Relaxed structures: CaZrO2I2

Hydrostatic pressure was applied to CaZrO2I2. The atoms and the lattice relaxed at each pressure.

CaZrO2I2 (P4mm), at 0.5 GPa, relaxed in PBE+D3(BJ) (VASP):
{"group": "P4mm", "cell": {"a": 3.799, "c": 8.995}, "sites": [["Ca", "1a", 0, 0, 0.8615], ["I", "1a", 0, 0, 0.3277], ["I", "1b", 0.5, 0.5, 0.6686], ["O", "2c", 0, 0.5, 0.0167], ["Zr", "1b", 0.5, 0.5, 0.1087]]}

CaZrO2I2 (P4mm), at 1 GPa, relaxed in PBE+D3(BJ) (VASP):
{"group": "P4mm", "cell": {"a": 3.792, "c": 8.909}, "sites": [["Ca", "1a", 0, 0, 0.8603], ["I", "1a", 0, 0, 0.3299], ["I", "1b", 0.5, 0.5, 0.6663], ["O", "2c", 0, 0.5, 0.0167], ["Zr", "1b", 0.5, 0.5, 0.11]]}

CaZrO2I2 (P4mm), at 2 GPa, relaxed in PBE+D3(BJ) (VASP):
{"group": "P4mm", "cell": {"a": 3.78, "c": 8.767}, "sites": [["Ca", "1a", 0, 0, 0.8584], ["I", "1a", 0, 0, 0.3334], ["I", "1b", 0.5, 0.5, 0.6628], ["O", "2c", 0, 0.5, 0.0167], ["Zr", "1b", 0.5, 0.5, 0.112]]}
